Relaxed structures: In4GaAs5

Films of In4GaAs5 with (100) faces were cut to different thicknesses. Each has the bulk's composition, and bare surfaces. Indices refer to the conventional cell of the ordered crystal (I-4). On the cubic axes of the simpler crystal in which Ga and In aren't told apart, (100) is of the type {310}. The in-plane lattice was held at the bulk's, and all atoms relaxed.

The (100) surface of In4GaAs5 (I-4), 4.7 Å film, relaxed in r2SCAN:
10
Lattice="9.5114 0 0 0 6.0215 0 0 0 16.8681" pbc="T T F"
In 3.191 1.592 6.408
As 0.781 3.437 6.498
As 0.916 5.647 7.589
In 7.031 4.067 7.71
Ga 0 2.248 8.434
As 4.756 2.889 8.434
In 2.481 4.067 9.158
As 8.596 5.647 9.279
As 8.731 3.437 10.37
In 6.32 1.592 10.46

The (100) surface of In4GaAs5 (I-4), 4.7 Å film, relaxed in PBEsol:
10
Lattice="9.4824 0 0 0 6.0032 0 0 0 16.8681" pbc="T T F"
As 0.787 3.48 6.493
In 3.065 1.581 6.625
As 0.99 5.662 7.6
In 7.109 3.951 7.674
Ga 0 2.222 8.434
As 4.741 2.946 8.434
In 2.374 3.951 9.194
As 8.492 5.662 9.268
In 6.417 1.581 10.244
As 8.696 3.48 10.375

The (100) surface of In4GaAs5 (I-4), 9.5 Å film, relaxed in r2SCAN:
20
Lattice="9.5114 0 0 0 6.0215 0 0 0 21.6095" pbc="T T F"
In 4.062 0.345 6.692
As 9.307 3.704 6.793
As 1.25 5.728 7.365
In 7.044 4.357 7.974
As 4.726 3.039 8.1
Ga 0.041 1.714 8.47
In 2.763 4.518 9.251
As 7.638 0.44 9.453
In 5.515 1.795 10.338
As 0.989 2.962 10.407
As 3.767 5.973 11.202
In 8.752 4.806 11.272
As 6.629 3.451 12.157
In 1.992 1.508 12.359
Ga 4.715 4.725 13.14
As 0.029 0.028 13.509
In 7.223 1.346 13.635
As 3.506 2.717 14.244
As 4.96 0.694 14.816
In 0.694 3.355 14.918

The (100) surface of In4GaAs5 (I-4), 9.5 Å film, relaxed in PBEsol:
20
Lattice="9.4824 0 0 0 6.0032 0 0 0 21.6095" pbc="T T F"
As 9.28 3.703 6.808
In 4.184 0.308 7.02
As 1.266 5.699 7.339
In 7.032 4.347 8.012
As 4.712 3.039 8.127
Ga 0.06 1.7 8.441
In 2.726 4.498 9.272
As 7.615 0.473 9.449
In 5.499 1.811 10.371
As 0.963 2.937 10.408
In 8.725 4.812 11.239
As 3.778 5.939 11.202
As 6.608 3.474 12.161
In 2.016 1.496 12.338
Ga 4.681 4.702 13.169
As 0.029 0.037 13.482
In 7.191 1.345 13.598
As 3.475 2.698 14.271
In 0.558 3.309 14.589
As 4.944 0.701 14.801

The (100) surface of In4GaAs5 (I-4), 14.2 Å film, relaxed in r2SCAN:
30
Lattice="9.5114 0 0 0 6.0215 0 0 0 26.351" pbc="T T F"
In 4.077 0.304 6.698
As 9.341 3.651 6.763
As 1.296 5.664 7.389
In 7.038 4.288 7.89
As 4.691 3.038 8.117
Ga 0.063 1.64 8.425
As 7.629 0.363 9.368
In 2.772 4.53 9.366
In 5.547 1.72 10.283
As 0.956 2.903 10.36
In 8.597 4.632 11.182
As 3.828 6.02 11.326
As 6.544 3.246 12.2
In 1.982 1.566 12.363
As 0 0.051 13.175
Ga 4.756 4.651 13.175
In 7.529 1.566 13.988
As 2.968 3.246 14.151
As 5.683 6.02 15.025
In 0.914 4.632 15.169
As 8.556 2.903 15.991
In 3.964 1.72 16.068
As 1.882 0.363 16.983
In 6.739 4.53 16.985
Ga 9.448 1.64 17.926
As 4.82 3.038 18.234
In 2.473 4.288 18.461
As 8.216 5.664 18.962
As 0.17 3.651 19.588
In 5.434 0.304 19.653

The (100) surface of In4GaAs5 (I-4), 14.2 Å film, relaxed in PBEsol:
30
Lattice="9.4824 0 0 0 6.0032 0 0 0 26.351" pbc="T T F"
As 9.314 3.644 6.792
In 4.165 0.25 6.997
As 1.306 5.628 7.379
In 7.03 4.274 7.946
As 4.672 3.045 8.13
Ga 0.079 1.627 8.415
As 7.614 0.39 9.388
In 2.744 4.514 9.399
In 5.522 1.73 10.295
As 0.941 2.881 10.373
In 8.574 4.624 11.172
As 3.813 0.005 11.335
As 6.527 3.248 12.198
In 1.976 1.566 12.38
As 0 0.044 13.175
Ga 4.741 4.644 13.175
In 7.507 1.566 13.971
As 2.955 3.248 14.153
As 5.67 0.005 15.016
In 0.909 4.624 15.179
As 8.542 2.881 15.978
In 3.961 1.73 16.056
As 1.868 0.39 16.963
In 6.739 4.514 16.952
Ga 9.403 1.627 17.935
As 4.811 3.045 18.221
In 2.452 4.274 18.405
As 8.177 5.628 18.972
In 5.318 0.25 19.354
As 0.168 3.644 19.559

The (100) surface of In4GaAs5 (I-4), 19.0 Å film, relaxed in r2SCAN:
40
Lattice="9.5114 0 0 0 6.0215 0 0 0 31.0924" pbc="T T F"
In 4.096 0.291 6.704
As 9.337 3.633 6.736
As 1.297 5.647 7.363
In 7.039 4.258 7.876
As 4.704 2.997 8.137
Ga 0.058 1.623 8.401
As 7.629 0.336 9.348
In 2.773 4.504 9.338
In 5.566 1.683 10.308
As 0.942 2.897 10.334
In 8.593 4.634 11.185
As 3.824 5.978 11.307
As 6.583 3.204 12.225
In 1.961 1.528 12.308
Ga 4.777 4.6 13.141
As 9.489 0.057 13.189
In 7.551 1.594 14.106
As 2.969 3.19 14.088
As 5.654 5.997 14.982
In 0.951 4.573 15.104
In 3.804 1.563 15.989
As 8.613 2.987 16.11
As 1.786 0.179 17.005
In 6.717 4.604 16.986
As 4.778 3.068 17.903
Ga 9.49 1.59 17.952
In 2.795 4.539 18.784
As 7.684 0.194 18.867
As 0.932 2.967 19.785
In 5.674 1.624 19.907
In 8.701 4.694 20.784
As 3.814 5.908 20.758
As 6.638 3.347 21.745
In 1.983 1.493 21.754
Ga 4.698 4.634 22.691
As 0.052 6.007 22.955
In 7.228 1.247 23.216
As 3.458 2.636 23.729
As 4.93 0.622 24.356
In 0.66 3.301 24.388

The (100) surface of In4GaAs5 (I-4), 19.0 Å film, relaxed in PBEsol:
40
Lattice="9.4824 0 0 0 6.0032 0 0 0 31.0924" pbc="T T F"
As 9.312 3.626 6.772
In 4.183 0.242 7.004
As 1.309 5.611 7.361
In 7.032 4.24 7.936
As 4.686 3.002 8.165
Ga 0.074 1.609 8.399
As 7.61 0.361 9.369
In 2.745 4.488 9.379
In 5.542 1.692 10.335
As 0.926 2.877 10.352
In 8.566 4.626 11.18
As 3.808 5.964 11.326
As 6.571 3.202 12.237
In 1.956 1.53 12.33
As 9.457 0.056 13.189
Ga 4.765 4.591 13.151
In 7.527 1.589 14.108
As 2.963 3.185 14.1
As 5.638 5.982 14.989
In 0.945 4.561 15.1
In 3.796 1.56 15.992
As 8.586 2.98 16.104
As 1.778 0.184 16.992
In 6.696 4.591 16.984
Ga 9.459 1.589 17.941
As 4.767 3.058 17.903
In 2.786 4.532 18.763
As 7.653 0.2 18.855
As 0.933 2.962 19.766
In 5.658 1.624 19.912
As 3.816 5.879 20.74
In 8.681 4.693 20.757
In 1.996 1.487 21.713
As 6.614 3.363 21.723
Ga 4.667 4.61 22.694
As 0.055 0 22.927
In 7.191 1.238 23.156
As 3.432 2.61 23.732
In 0.559 3.244 24.088
As 4.911 0.624 24.321
